Relaxed structures: HfTa2ZrSi4

Biaxial strain was applied to HfTa2ZrSi4 in the (001) plane. Positive strain is tensile. Indices refer to the conventional cell of the ordered crystal (Pmm2). On the hexagonal axes of the simpler crystal in which Zr and Hf aren't told apart, (001) is of the type {10-10}. The atoms and the rest of the lattice relaxed, so that the only stress is the imposed one.

HfTa2ZrSi4 (Pmm2), +1% biaxial strain in the (001) plane, relaxed in LDA (VASP):
{"group": "Pmm2", "cell": {"a": 3.022, "b": 8.568, "c": 5.078}, "sites": [["Hf", "1b", 0, 0.5, 0.9699], ["Si", "2g", 0, 0.2409, 0.634], ["Si", "2h", 0.5, 0.2416, 0.1297], ["Ta", "1a", 0, 0, 0.9698], ["Ta", "1c", 0.5, 0, 0.4687], ["Zr", "1d", 0.5, 0.5, 0.4701]]}

HfTa2ZrSi4 (Pmm2), +2% biaxial strain in the (001) plane, relaxed in LDA (VASP):
{"group": "Pmm2", "cell": {"a": 3.052, "b": 8.653, "c": 5.024}, "sites": [["Hf", "1b", 0, 0.5, 0.9716], ["Si", "2g", 0, 0.2402, 0.6326], ["Si", "2h", 0.5, 0.2409, 0.1282], ["Ta", "1a", 0, 0, 0.971], ["Ta", "1c", 0.5, 0, 0.47], ["Zr", "1d", 0.5, 0.5, 0.4717]]}

HfTa2ZrSi4 (Pmm2), +3% biaxial strain in the (001) plane, relaxed in r2SCAN (VASP):
{"group": "Pmm2", "cell": {"a": 3.132, "b": 8.762, "c": 5.04}, "sites": [["Hf", "1b", 0, 0.5, 0.9726], ["Si", "2g", 0, 0.2391, 0.6326], ["Si", "2h", 0.5, 0.2399, 0.1259], ["Ta", "1a", 0, 0, 0.9727], ["Ta", "1c", 0.5, 0, 0.4711], ["Zr", "1d", 0.5, 0.5, 0.4727]]}

HfTa2ZrSi4 (Pmm2), +3% biaxial strain in the (001) plane, relaxed in LDA (VASP):
{"group": "Pmm2", "cell": {"a": 3.082, "b": 8.738, "c": 4.968}, "sites": [["Hf", "1b", 0, 0.5, 0.9729], ["Si", "2g", 0, 0.2397, 0.6316], ["Si", "2h", 0.5, 0.2403, 0.1271], ["Ta", "1a", 0, 0, 0.9719], ["Ta", "1c", 0.5, 0, 0.4709], ["Zr", "1d", 0.5, 0.5, 0.4729]]}

HfTa2ZrSi4 (Pmm2), +3% biaxial strain in the (001) plane, other dimensions held, relaxed in r2SCAN (VASP):
{"group": "Pmm2", "cell": {"a": 3.132, "b": 8.762, "c": 5.22}, "sites": [["Hf", "1b", 0, 0.5, 0.9697], ["Si", "2g", 0, 0.2387, 0.6352], ["Si", "2h", 0.5, 0.2396, 0.1282], ["Ta", "1a", 0, 0, 0.9706], ["Ta", "1c", 0.5, 0, 0.4689], ["Zr", "1d", 0.5, 0.5, 0.47]]}

HfTa2ZrSi4 (Pmm2), +3% biaxial strain in the (001) plane, other dimensions held, relaxed in LDA (VASP):
{"group": "Pmm2", "cell": {"a": 3.082, "b": 8.738, "c": 5.144}, "sites": [["Hf", "1b", 0, 0.5, 0.9696], ["Si", "2g", 0, 0.2394, 0.6344], ["Si", "2h", 0.5, 0.2402, 0.1296], ["Ta", "1a", 0, 0, 0.9699], ["Ta", "1c", 0.5, 0, 0.4687], ["Zr", "1d", 0.5, 0.5, 0.4698]]}
